Crystal record: TaMo3N4 (C2/m)

TaMo3N4 was derived from NbMo3N4 (C2/m; itself made from MoN by substitution) by replacing Nb by Ta.

How was it computed?
The geometry is from PBEsol (VASP, 520 eV cutoff) under symmetry constraints. Values from the machine-learned potential PET-OMAD-S and r2SCAN (our DFT code) follow a separate relaxation.

Computing times, on virtual CPUs of a shared Intel Xeon (Granite Rapids) server
Method | k-points | One run
PBEsol (VASP) | 13×9×13 | not given
r2SCAN (our DFT code) | 13×9×13 | 2.5 min on 2 CPUs
PET-OMAD-S | n/a | under 1 s on 1 CPU
One run is the wall time to compute the 8-atom cell from scratch, at fixed geometry with those k-points, plus any analysis of its bands, orbitals and charges, which differs between methods.

The density of states is a broadened average over interpolated bands, and can be 20% or more from the value at the Fermi level itself.

Where are the atoms?
The crystal is monoclinic, C2/m (No. 12), with a = 12.383 Å, b = 2.865 Å, c = 4.919 Å, β = 113.3°. Its sites are N 4i (0.3739, 0, 0.040), 4i (0.1254, 0, 0.462); Ta 2d (0, 1/2, 1/2); Mo 2a (0, 0, 0), 4i (0.2492, 0, 0.255).

What is known of its stability?
At 0 K, PET-OMAD-S finds it unstable, with imaginary vibration in a supercell of 32 atoms (down to 98i cm⁻¹).

What does the calculation predict?
Property | Method and value
Formation energy (eV/atom) | PBEsol gives −0.770, PET-OMAD-S gives −0.762, r2SCAN gives −0.649
Volume per atom (Å³) | PBEsol gives 10.01, PET-OMAD-S gives 10.02, r2SCAN gives 10.20
Bulk modulus (GPa) | PET-OMAD-S gives 334
Density of states at E_F (states/eV per atom) | PBEsol gives 0.47, r2SCAN gives 0.41

It has no band gap in PBEsol, and the states at the Fermi level are mainly Mo d.